Computed properties of H4Pb2CuO4BrCl (P4mm)

H4Pb2CuO4BrCl was built from H4Pb2CuO4Cl2 (P4mm) by replacing 50% of the Cl by Br in an ordered pattern.

How was it computed?
Structure relaxed by PBEsol in the program GPAW. Also run on that structure: PBE+U (VASP; U = 5.2 eV on Cu d). Relaxed separately: the machine-learned potential SevenNet-0.

Computing times, on virtual CPUs of a shared server
Method | k-points | One run
PBEsol (GPAW) | 4×4×5 | 2.3 min on 6 CPUs
PBE+U (VASP) | 4×4×5 | not given
SevenNet-0 | n/a | under 1 s on 1 CPU
One run is the wall time to compute the 13-atom cell from scratch, at fixed geometry with those k-points, plus any analysis of its bands, orbitals and charges, which differs between methods.

Spin-orbit coupling is left out of the properties listed below, though the crystal holds Pb. The formation energy's elemental references include the Br2 molecule. The spins were started parallel, and another order may lie lower.

What does the calculation predict?
Property | PBEsol | PBE+U | SevenNet-0
Band gap (eV) | 0.03 | 1.58 | n/a
Formation energy (eV/atom) | −1.034 | n/a | −1.042
Spin moment per atom (μB) | 0.08 | 0.08 | n/a
Volume per atom (Å³) | 14.93 | n/a | 15.93
Bulk modulus (GPa) | n/a | n/a | 28

The PBEsol gap is so narrow that the bands may be crossed or inverted. mBJ in the program VASP has no result, as it failed a test of convergence.

What is known of its stability?
At 0 K, SevenNet-0 finds no imaginary vibration at the zone centre. Its PBEsol energy of mixing from H4Pb2CuO4Cl2 and H4Pb2CuO4Br2 in the P4mm structure is +5 meV/atom.

Where are the atoms?
Tetragonal, P4mm (No. 99), with a = 5.853 Å, c = 5.666 Å
H 4d (0.301, 0.301, 0.118)
O 4d (0.236, 0.236, 0.971)
Br 1a (0, 0, 0.489)
Cl 1b (1/2, 1/2, 0.395)
Cu 1a (0, 0, 0.027)
Pb 2c (0, 1/2, 0.743)

Cu has 2 Br at 2.62 to 3.05 and 4 O at 1.98 Å; Pb has 4 O at 2.44 Å.